Relaxed structures: Fe2O3

The amount of F in Fe2O3 was varied, by putting it in place of one O atom in cells of 40 and 10 atoms. In each cell the atoms and the lattice relaxed.

Fe2O3 (R-3c), spin-polarized, relaxed in r2SCAN:
{"group": "R-3c", "cell": {"a": 4.778, "c": 13.115}, "sites": [["Fe", "12c", 0, 0, 0.1527], ["O", "18e", 0, 0.3084, 0.25]]}

Fe2O3 (R-3c), spin-polarized, relaxed in r2SCAN+rVV10 (doubtful):
{"group": "R-3c", "cell": {"a": 5.088, "c": 13.73}, "sites": [["Fe", "12c", 0, 0, 0.1448], ["O", "18e", 0, 0.3054, 0.25]]}

F substituting for O in Fe2O3 (R-3c), 4.17% F, spin-polarized, relaxed in r2SCAN:
{"group": "C2", "cell": {"a": 10.942, "b": 10.217, "c": 7.463, "beta": 95.35}, "sites": [["F", "2a", 0, 0.5883, 0], ["Fe", "4c", 0.1045, 0.2525, 0.3957], ["Fe", "4c", 0.1047, 0.7488, 0.3948], ["Fe", "4c", 0.1055, 0.2493, 0.8957], ["Fe", "4c", 0.1085, 0.7568, 0.8911], ["Fe", "4c", 0.1435, 0.0026, 0.5959], ["Fe", "4c", 0.1436, 0.0001, 0.1078], ["Fe", "4c", 0.1446, 0.4999, 0.6069], ["Fe", "4c", 0.1578, 0.4943, 0.1107], ["O", "2a", 0, 0.0972, 0], ["O", "2b", 0, 0.4032, 0.5], ["O", "2b", 0, 0.9013, 0.5], ["O", "4c", 0.075, 0.8222, 0.149], ["O", "4c", 0.0756, 0.6723, 0.656], ["O", "4c", 0.0761, 0.1745, 0.6526], ["O", "4c", 0.0776, 0.327, 0.1522], ["O", "4c", 0.1707, 0.9273, 0.8434], ["O", "4c", 0.1731, 0.5759, 0.3482], ["O", "4c", 0.1733, 0.0778, 0.3467], ["O", "4c", 0.1748, 0.4235, 0.8496], ["O", "4c", 0.2477, 0.6529, 0], ["O", "4c", 0.2493, 0.8475, 0.4988]]}

F substituting for O in Fe2O3 (R-3c), 4.17% F, spin-polarized, relaxed in PBEsol (doubtful):
{"group": "C2", "cell": {"a": 10.376, "b": 9.431, "c": 6.978, "beta": 97.46}, "sites": [["F", "2a", 0, 0.587, 0], ["Fe", "4c", 0.0948, 0.7502, 0.4042], ["Fe", "4c", 0.0954, 0.2504, 0.4052], ["Fe", "4c", 0.0956, 0.249, 0.9054], ["Fe", "4c", 0.1003, 0.7572, 0.9015], ["Fe", "4c", 0.1529, 0.9997, 0.0961], ["Fe", "4c", 0.1546, 0.0004, 0.5931], ["Fe", "4c", 0.1553, 0.4999, 0.5971], ["Fe", "4c", 0.1651, 0.4942, 0.0997], ["O", "2a", 0, 0.0935, 0], ["O", "2b", 0, 0.4071, 0.5], ["O", "2b", 0, 0.9069, 0.5], ["O", "4c", 0.0758, 0.828, 0.1552], ["O", "4c", 0.0784, 0.1718, 0.6566], ["O", "4c", 0.0793, 0.6728, 0.6583], ["O", "4c", 0.0804, 0.3272, 0.158], ["O", "4c", 0.1685, 0.9244, 0.8404], ["O", "4c", 0.1709, 0.5781, 0.3458], ["O", "4c", 0.1715, 0.0791, 0.3428], ["O", "4c", 0.1723, 0.4201, 0.845], ["O", "4c", 0.2485, 0.657, 0.0016], ["O", "4c", 0.2499, 0.8432, 0.4987]]}

F substituting for O in Fe2O3 (R-3c), 4.17% F, spin-polarized, relaxed in r2SCAN+rVV10:
{"group": "C2", "cell": {"a": 10.907, "b": 10.198, "c": 7.444, "beta": 95.27}, "sites": [["F", "2a", 0, 0.5885, 0], ["Fe", "4c", 0.1046, 0.2524, 0.3958], ["Fe", "4c", 0.1048, 0.7488, 0.3948], ["Fe", "4c", 0.1055, 0.2492, 0.8956], ["Fe", "4c", 0.1086, 0.7567, 0.8911], ["Fe", "4c", 0.1435, 0.0001, 0.1079], ["Fe", "4c", 0.1436, 0.0026, 0.5961], ["Fe", "4c", 0.1446, 0.4998, 0.6069], ["Fe", "4c", 0.1574, 0.4942, 0.1107], ["O", "2a", 0, 0.0974, 0], ["O", "2b", 0, 0.4032, 0.5], ["O", "2b", 0, 0.9012, 0.5], ["O", "4c", 0.0751, 0.822, 0.1489], ["O", "4c", 0.0755, 0.6723, 0.656], ["O", "4c", 0.0761, 0.1746, 0.6526], ["O", "4c", 0.0774, 0.3271, 0.1522], ["O", "4c", 0.1705, 0.9274, 0.8434], ["O", "4c", 0.1731, 0.5758, 0.3483], ["O", "4c", 0.1734, 0.0778, 0.3466], ["O", "4c", 0.1748, 0.4235, 0.8498], ["O", "4c", 0.2477, 0.6528, 0.9999], ["O", "4c", 0.2493, 0.8476, 0.4988]]}

F substituting for O in Fe2O3 (R-3c), 16.7% F, spin-polarized, relaxed in r2SCAN:
10
Lattice="-5.1633 0 0 -2.5817 4.4321 -0.0417 2.5817 -1.4324 -4.6028" pbc="T T T"
Fe -2.554 1.633 -4.42
F -3.516 0.039 -3.453
O -0.787 1.366 -3.476
O -3.369 3.144 -3.472
Fe -5.136 2.876 -2.528
Fe -0.116 -0.035 -1.968
O -4.417 1.577 -1.181
O -1.619 2.971 -1.173
O -1.836 -0.067 -1.122
Fe -2.698 1.545 -0.336

F substituting for O in Fe2O3 (R-3c), 16.7% F, spin-polarized, relaxed in PBEsol (doubtful):
10
Lattice="-4.8161 0.0001 0.0003 -2.4081 4.2381 -0.0047 2.4083 -1.4081 -4.6039" pbc="T T T"
Fe -2.394 1.582 -4.488
O -0.76 1.231 -3.456
F -3.314 0.008 -3.444
O -3.168 3.024 -3.438
Fe -4.802 2.673 -2.405
Fe -0.082 0.016 -2.113
O -4.032 1.395 -1.152
O -1.624 0.03 -1.134
O -1.632 2.831 -1.145
Fe -2.49 1.409 -0.172

F substituting for O in Fe2O3 (R-3c), 16.7% F, spin-polarized, relaxed in r2SCAN+rVV10:
10
Lattice="-5.1518 0 0 -2.5759 4.4208 -0.0421 2.5759 -1.4281 -4.5872" pbc="T T T"
Fe -2.548 1.627 -4.403
O -0.787 1.364 -3.467
O -3.363 3.135 -3.459
F -3.511 0.039 -3.442
Fe -5.124 2.872 -2.523
Fe -0.113 -0.034 -1.959
O -4.41 1.572 -1.175
O -1.612 2.964 -1.169
O -1.834 -0.065 -1.121
Fe -2.689 1.541 -0.337
